Relaxed structures: ZnGaAlS2O2

Biaxial strain was applied to ZnGaAlS2O2 in the (001) plane. Positive strain is tensile. Indices refer to the conventional cell of the ordered crystal (C2). The atoms and the rest of the lattice relaxed, so that the only stress is the imposed one.

ZnGaAlS2O2 (C2), relaxed in B1WC (VASP):
{"group": "C2", "cell": {"a": 6.72, "b": 9.179, "c": 4.863, "beta": 131.33}, "sites": [["Al", "2a", 0, 0.4776, 0], ["Ga", "2b", 0, 0.2666, 0.5], ["O", "4c", 0.1876, 0.3851, 0.917], ["S", "4c", 0.227, 0.6281, 0.4896], ["Zn", "2a", 0, 0.9794, 0]]}

ZnGaAlS2O2 (C2), relaxed in LDA (CP2K):
{"group": "C2", "cell": {"a": 6.688, "b": 9.122, "c": 4.834, "beta": 131.69}, "sites": [["Al", "2a", 0, 0.4773, 0], ["Ga", "2b", 0, 0.2645, 0.5], ["O", "4c", 0.1923, 0.3845, 0.9238], ["S", "4c", 0.2229, 0.6295, 0.4902], ["Zn", "2a", 0, 0.9802, 0]]}

ZnGaAlS2O2 (C2), -2% biaxial strain in the (001) plane, relaxed in HSE06 (our DFT code):
{"group": "C2", "cell": {"a": 6.632, "b": 9.116, "c": 4.904, "beta": 130.26}, "sites": [["Al", "2a", 0, 0.4789, 0], ["Ga", "2b", 0, 0.2695, 0.5], ["O", "4c", 0.1864, 0.3842, 0.9144], ["S", "4c", 0.2261, 0.6262, 0.4864], ["Zn", "2a", 0, 0.9808, 0]]}

ZnGaAlS2O2 (C2), -2% biaxial strain in the (001) plane, relaxed in PBEsol (our DFT code):
{"group": "C2", "cell": {"a": 6.607, "b": 9.027, "c": 4.901, "beta": 130.81}, "sites": [["Al", "2a", 0, 0.4783, 0], ["Ga", "2b", 0, 0.268, 0.5], ["O", "4c", 0.1934, 0.3824, 0.923], ["S", "4c", 0.2221, 0.6282, 0.4889], ["Zn", "2a", 0, 0.9824, 0]]}

ZnGaAlS2O2 (C2), -2% biaxial strain in the (001) plane, relaxed in r2SCAN (our DFT code):
{"group": "C2", "cell": {"a": 6.638, "b": 9.043, "c": 4.904, "beta": 130.53}, "sites": [["Al", "2a", 0, 0.4789, 0], ["Ga", "2b", 0, 0.2691, 0.5], ["O", "4c", 0.1891, 0.3837, 0.9183], ["S", "4c", 0.2261, 0.6271, 0.4882], ["Zn", "2a", 0, 0.9804, 0]]}

ZnGaAlS2O2 (C2), -2% biaxial strain in the (001) plane, relaxed in B1WC (VASP):
{"group": "C2", "cell": {"a": 6.587, "b": 8.995, "c": 4.881, "beta": 130.63}, "sites": [["Al", "2a", 0, 0.4786, 0], ["Ga", "2b", 0, 0.2682, 0.5], ["O", "4c", 0.1905, 0.383, 0.9195], ["S", "4c", 0.2232, 0.628, 0.488], ["Zn", "2a", 0, 0.9813, 0]]}

ZnGaAlS2O2 (C2), -2% biaxial strain in the (001) plane, relaxed in LDA (CP2K):
{"group": "C2", "cell": {"a": 6.555, "b": 8.94, "c": 4.853, "beta": 131.03}, "sites": [["Al", "2a", 0, 0.4781, 0], ["Ga", "2b", 0, 0.2662, 0.5], ["O", "4c", 0.1954, 0.3822, 0.9269], ["S", "4c", 0.2188, 0.6294, 0.488], ["Zn", "2a", 0, 0.9826, 0]]}

ZnGaAlS2O2 (C2), -1% biaxial strain in the (001) plane, relaxed in HSE06 (our DFT code):
{"group": "C2", "cell": {"a": 6.7, "b": 9.209, "c": 4.896, "beta": 130.62}, "sites": [["Al", "2a", 0, 0.4783, 0], ["Ga", "2b", 0, 0.2688, 0.5], ["O", "4c", 0.1849, 0.3851, 0.9132], ["S", "4c", 0.2279, 0.6263, 0.4871], ["Zn", "2a", 0, 0.9801, 0]]}

ZnGaAlS2O2 (C2), -1% biaxial strain in the (001) plane, relaxed in PBEsol (our DFT code):
{"group": "C2", "cell": {"a": 6.675, "b": 9.119, "c": 4.891, "beta": 131.16}, "sites": [["Al", "2a", 0, 0.4778, 0], ["Ga", "2b", 0, 0.2671, 0.5], ["O", "4c", 0.1919, 0.3836, 0.9216], ["S", "4c", 0.2239, 0.6283, 0.4898], ["Zn", "2a", 0, 0.9813, 0]]}

ZnGaAlS2O2 (C2), -1% biaxial strain in the (001) plane, relaxed in r2SCAN (our DFT code):
{"group": "C2", "cell": {"a": 6.706, "b": 9.135, "c": 4.895, "beta": 130.89}, "sites": [["Al", "2a", 0, 0.4783, 0], ["Ga", "2b", 0, 0.2683, 0.5], ["O", "4c", 0.1876, 0.3847, 0.917], ["S", "4c", 0.2279, 0.6272, 0.489], ["Zn", "2a", 0, 0.9795, 0]]}

ZnGaAlS2O2 (C2), -1% biaxial strain in the (001) plane, relaxed in B1WC (VASP):
{"group": "C2", "cell": {"a": 6.654, "b": 9.087, "c": 4.87, "beta": 130.99}, "sites": [["Al", "2a", 0, 0.4781, 0], ["Ga", "2b", 0, 0.2673, 0.5], ["O", "4c", 0.1891, 0.3841, 0.9183], ["S", "4c", 0.2251, 0.6281, 0.4889], ["Zn", "2a", 0, 0.9802, 0]]}

ZnGaAlS2O2 (C2), -1% biaxial strain in the (001) plane, relaxed in LDA (CP2K):
{"group": "C2", "cell": {"a": 6.621, "b": 9.031, "c": 4.842, "beta": 131.36}, "sites": [["Al", "2a", 0, 0.4777, 0], ["Ga", "2b", 0, 0.2652, 0.5], ["O", "4c", 0.1939, 0.3834, 0.9254], ["S", "4c", 0.2208, 0.6295, 0.4892], ["Zn", "2a", 0, 0.9812, 0]]}

ZnGaAlS2O2 (C2), +1% biaxial strain in the (001) plane, relaxed in HSE06 (our DFT code):
{"group": "C2", "cell": {"a": 6.836, "b": 9.395, "c": 4.888, "beta": 131.32}, "sites": [["Al", "2a", 0, 0.4771, 0], ["Ga", "2b", 0, 0.2677, 0.5], ["O", "4c", 0.1816, 0.3866, 0.9107], ["S", "4c", 0.2316, 0.6261, 0.4877], ["Zn", "2a", 0, 0.9799, 0]]}

ZnGaAlS2O2 (C2), +1% biaxial strain in the (001) plane, relaxed in PBEsol (our DFT code):
{"group": "C2", "cell": {"a": 6.81, "b": 9.303, "c": 4.88, "beta": 131.83}, "sites": [["Al", "2a", 0, 0.4767, 0], ["Ga", "2b", 0, 0.2659, 0.5], ["O", "4c", 0.1887, 0.3855, 0.9188], ["S", "4c", 0.2279, 0.6281, 0.4908], ["Zn", "2a", 0, 0.9801, 0]]}

ZnGaAlS2O2 (C2), +1% biaxial strain in the (001) plane, relaxed in r2SCAN (our DFT code):
{"group": "C2", "cell": {"a": 6.842, "b": 9.32, "c": 4.886, "beta": 131.59}, "sites": [["Al", "2a", 0, 0.4772, 0], ["Ga", "2b", 0, 0.2671, 0.5], ["O", "4c", 0.1843, 0.3864, 0.9144], ["S", "4c", 0.2316, 0.6271, 0.4899], ["Zn", "2a", 0, 0.9789, 0]]}

ZnGaAlS2O2 (C2), +1% biaxial strain in the (001) plane, relaxed in B1WC (VASP):
{"group": "C2", "cell": {"a": 6.789, "b": 9.27, "c": 4.858, "beta": 131.67}, "sites": [["Al", "2a", 0, 0.4771, 0], ["Ga", "2b", 0, 0.2661, 0.5], ["O", "4c", 0.186, 0.3859, 0.9157], ["S", "4c", 0.229, 0.628, 0.4901], ["Zn", "2a", 0, 0.979, 0]]}

ZnGaAlS2O2 (C2), +1% biaxial strain in the (001) plane, relaxed in LDA (CP2K):
{"group": "C2", "cell": {"a": 6.755, "b": 9.213, "c": 4.829, "beta": 132.02}, "sites": [["Al", "2a", 0, 0.4768, 0], ["Ga", "2b", 0, 0.264, 0.5], ["O", "4c", 0.1907, 0.3855, 0.9222], ["S", "4c", 0.225, 0.6293, 0.4909], ["Zn", "2a", 0, 0.9795, 0]]}

ZnGaAlS2O2 (C2), +2% biaxial strain in the (001) plane, relaxed in HSE06 (our DFT code):
{"group": "C2", "cell": {"a": 6.903, "b": 9.488, "c": 4.888, "beta": 131.65}, "sites": [["Al", "2a", 0, 0.4764, 0], ["Ga", "2b", 0, 0.2674, 0.5], ["O", "4c", 0.1797, 0.3871, 0.9094], ["S", "4c", 0.2335, 0.6258, 0.4875], ["Zn", "2a", 0, 0.9803, 0]]}

ZnGaAlS2O2 (C2), +2% biaxial strain in the (001) plane, relaxed in PBEsol (our DFT code):
{"group": "C2", "cell": {"a": 6.877, "b": 9.395, "c": 4.878, "beta": 132.15}, "sites": [["Al", "2a", 0, 0.4761, 0], ["Ga", "2b", 0, 0.2655, 0.5], ["O", "4c", 0.1869, 0.3862, 0.9174], ["S", "4c", 0.2299, 0.6279, 0.491], ["Zn", "2a", 0, 0.9801, 0]]}

ZnGaAlS2O2 (C2), +2% biaxial strain in the (001) plane, relaxed in r2SCAN (our DFT code):
{"group": "C2", "cell": {"a": 6.91, "b": 9.412, "c": 4.885, "beta": 131.92}, "sites": [["Al", "2a", 0, 0.4765, 0], ["Ga", "2b", 0, 0.2668, 0.5], ["O", "4c", 0.1825, 0.3869, 0.9131], ["S", "4c", 0.2334, 0.6268, 0.4899], ["Zn", "2a", 0, 0.9791, 0]]}

ZnGaAlS2O2 (C2), +2% biaxial strain in the (001) plane, relaxed in B1WC (VASP):
{"group": "C2", "cell": {"a": 6.856, "b": 9.362, "c": 4.857, "beta": 132.0}, "sites": [["Al", "2a", 0, 0.4764, 0], ["Ga", "2b", 0, 0.2658, 0.5], ["O", "4c", 0.1843, 0.3866, 0.9144], ["S", "4c", 0.231, 0.6277, 0.4902], ["Zn", "2a", 0, 0.979, 0]]}

ZnGaAlS2O2 (C2), +2% biaxial strain in the (001) plane, relaxed in LDA (CP2K):
{"group": "C2", "cell": {"a": 6.822, "b": 9.305, "c": 4.826, "beta": 132.34}, "sites": [["Al", "2a", 0, 0.4763, 0], ["Ga", "2b", 0, 0.2637, 0.5], ["O", "4c", 0.189, 0.3864, 0.9207], ["S", "4c", 0.2271, 0.629, 0.4913], ["Zn", "2a", 0, 0.9792, 0]]}

ZnGaAlS2O2 (C2), +2% biaxial strain in the (001) plane, other dimensions held, relaxed in HSE06 (our DFT code):
{"group": "C2", "cell": {"a": 6.903, "b": 9.488, "c": 4.934, "beta": 131.55}, "sites": [["Al", "2a", 0, 0.4759, 0], ["Ga", "2b", 0, 0.2683, 0.5], ["O", "4c", 0.1783, 0.3872, 0.9067], ["S", "4c", 0.2339, 0.6248, 0.4858], ["Zn", "2a", 0, 0.9818, 0]]}

ZnGaAlS2O2 (C2), +2% biaxial strain in the (001) plane, other dimensions held, relaxed in PBEsol (our DFT code):
{"group": "C2", "cell": {"a": 6.877, "b": 9.395, "c": 4.927, "beta": 132.06}, "sites": [["Al", "2a", 0, 0.4757, 0], ["Ga", "2b", 0, 0.2665, 0.5], ["O", "4c", 0.1855, 0.3864, 0.9145], ["S", "4c", 0.2303, 0.6267, 0.4892], ["Zn", "2a", 0, 0.9817, 0]]}

ZnGaAlS2O2 (C2), +2% biaxial strain in the (001) plane, other dimensions held, relaxed in r2SCAN (our DFT code):
{"group": "C2", "cell": {"a": 6.909, "b": 9.412, "c": 4.932, "beta": 131.81}, "sites": [["Al", "2a", 0, 0.4761, 0], ["Ga", "2b", 0, 0.2677, 0.5], ["O", "4c", 0.1811, 0.387, 0.9103], ["S", "4c", 0.2338, 0.6258, 0.4881], ["Zn", "2a", 0, 0.9807, 0]]}

ZnGaAlS2O2 (C2), +2% biaxial strain in the (001) plane, other dimensions held, relaxed in B1WC (VASP):
{"group": "C2", "cell": {"a": 6.856, "b": 9.362, "c": 4.906, "beta": 131.9}, "sites": [["Al", "2a", 0, 0.476, 0], ["Ga", "2b", 0, 0.2668, 0.5], ["O", "4c", 0.1829, 0.3868, 0.9115], ["S", "4c", 0.2315, 0.6266, 0.4884], ["Zn", "2a", 0, 0.9806, 0]]}

ZnGaAlS2O2 (C2), +2% biaxial strain in the (001) plane, other dimensions held, relaxed in LDA (CP2K):
{"group": "C2", "cell": {"a": 6.822, "b": 9.305, "c": 4.877, "beta": 132.26}, "sites": [["Al", "2a", 0, 0.4758, 0], ["Ga", "2b", 0, 0.2646, 0.5], ["O", "4c", 0.1876, 0.3865, 0.9177], ["S", "4c", 0.2275, 0.6279, 0.4894], ["Zn", "2a", 0, 0.9808, 0]]}
